Relaxed structures: Ga3PAs2

Films of Ga3PAs2 with (11-20) faces were cut to different thicknesses. Each has the bulk's composition, and bare surfaces. Indices refer to the conventional cell of the ordered crystal (P3m1). On the cubic axes of the simpler crystal in which P and As aren't told apart, (11-20) is of the type {110}. The in-plane lattice was held at the bulk's, and all atoms relaxed.

Ga3PAs2 (P3m1), relaxed in PBE (GPAW):
{"group": "P3m1", "cell": {"a": 4.025, "c": 9.858}, "sites": [["As", "1a", 0, 0, 0.2528], ["As", "1c", "2/3", "1/3", 0.9136], ["Ga", "1a", 0, 0, 0.0001], ["Ga", "1b", "1/3", "2/3", 0.3396], ["Ga", "1c", "2/3", "1/3", 0.6604], ["P", "1b", "1/3", "2/3", 0.5835]]}

The (11-20) surface of Ga3PAs2 (P3m1), 3.9 Å film, relaxed in PBE (GPAW):
12
Lattice="9.8575 0 0 0 6.9714 0 0 0 14.9748" pbc="T T F"
As 7.5 3.292 6.181
As 0.955 5.657 6.188
P 4.237 0.985 6.36
Ga 6.422 1.322 7.223
Ga 9.738 3.658 7.183
Ga 3.185 6.001 7.204
Ga 9.738 0.172 7.791
Ga 3.185 2.516 7.771
Ga 6.422 4.808 7.752
P 4.237 4.47 8.615
As 0.955 2.171 8.787
As 7.5 6.777 8.793

The (11-20) surface of Ga3PAs2 (P3m1), 3.9 Å film, relaxed in LDA (SIESTA):
12
Lattice="9.6433 0 0 0 6.8217 0 0 0 14.9748" pbc="T T F"
As 7.338 3.217 6.202
As 0.94 5.533 6.207
P 4.144 0.962 6.369
Ga 6.276 1.293 7.234
Ga 9.525 3.583 7.198
Ga 3.118 5.877 7.221
Ga 6.276 4.704 7.741
Ga 9.525 0.172 7.776
Ga 3.118 2.466 7.753
P 4.144 4.373 8.606
As 0.94 2.122 8.768
As 7.338 6.627 8.773

The (11-20) surface of Ga3PAs2 (P3m1), 5.9 Å film, relaxed in PBE (GPAW):
18
Lattice="9.8575 0 0 0 6.9714 0 0 0 16.9497" pbc="T T F"
As 7.334 3.522 6.188
As 0.849 5.843 6.185
P 4.102 1.15 6.328
Ga 6.408 1.33 6.827
Ga 9.726 3.662 6.802
Ga 3.216 5.983 6.871
Ga 3.471 2.143 8.475
As 0.947 2.163 8.475
Ga 6.657 4.421 8.475
P 4.22 4.481 8.475
Ga 0.178 6.736 8.475
As 7.509 6.791 8.475
Ga 6.408 1.33 10.123
Ga 9.726 3.662 10.148
Ga 3.216 5.983 10.079
P 4.102 1.15 10.622
As 7.334 3.522 10.762
As 0.849 5.843 10.765

The (11-20) surface of Ga3PAs2 (P3m1), 5.9 Å film, relaxed in LDA (SIESTA):
18
Lattice="9.6433 0 0 0 6.8217 0 0 0 16.9497" pbc="T T F"
As 7.167 3.451 6.227
As 0.831 5.726 6.223
P 4.003 1.133 6.362
Ga 9.515 3.584 6.834
Ga 6.264 1.299 6.863
Ga 3.152 5.853 6.911
As 0.931 2.116 8.475
Ga 3.402 2.089 8.475
Ga 6.515 4.319 8.475
P 4.132 4.376 8.475
Ga 0.182 6.584 8.475
As 7.35 6.64 8.475
Ga 3.152 5.853 10.039
Ga 6.264 1.299 10.087
Ga 9.515 3.584 10.115
P 4.003 1.133 10.587
As 7.167 3.451 10.723
As 0.831 5.726 10.727

The (11-20) surface of Ga3PAs2 (P3m1), 7.9 Å film, relaxed in PBE (GPAW):
24
Lattice="9.8575 0 0 0 6.9714 0 0 0 18.9245" pbc="T T F"
As 7.344 3.513 6.126
As 0.852 5.841 6.132
P 4.091 1.154 6.324
Ga 6.375 1.382 6.902
Ga 9.7 3.711 6.872
Ga 3.172 6.024 6.967
Ga 6.605 4.513 8.307
Ga 0.094 6.839 8.305
Ga 3.42 2.22 8.376
As 0.917 2.219 8.511
P 4.192 4.531 8.516
As 7.455 6.853 8.512
P 4.192 1.045 10.409
As 7.455 3.367 10.413
As 0.917 5.704 10.414
Ga 3.42 5.706 10.548
Ga 6.605 1.027 10.617
Ga 0.094 3.353 10.619
Ga 3.172 2.538 11.957
Ga 6.375 4.868 12.023
Ga 9.7 0.226 12.053
P 4.091 4.64 12.6
As 7.344 0.028 12.799
As 0.852 2.355 12.793

The (11-20) surface of Ga3PAs2 (P3m1), 7.9 Å film, relaxed in LDA (SIESTA):
24
Lattice="9.6433 0 0 0 6.8217 0 0 0 18.9245" pbc="T T F"
As 7.177 3.446 6.189
As 0.834 5.723 6.193
P 3.991 1.138 6.384
Ga 9.489 3.634 6.924
Ga 6.229 1.355 6.955
Ga 3.108 5.894 7.026
Ga 6.463 4.41 8.339
Ga 0.096 6.686 8.333
Ga 3.352 2.168 8.408
As 0.9 2.168 8.528
P 4.105 4.427 8.536
As 7.295 6.702 8.528
P 4.105 1.016 10.389
As 7.295 3.291 10.397
As 0.9 5.579 10.396
Ga 3.352 5.579 10.516
Ga 6.463 0.999 10.586
Ga 0.096 3.276 10.592
Ga 3.108 2.483 11.899
Ga 9.489 0.223 12.001
Ga 6.229 4.766 11.969
P 3.991 4.549 12.54
As 7.177 0.035 12.736
As 0.834 2.312 12.731
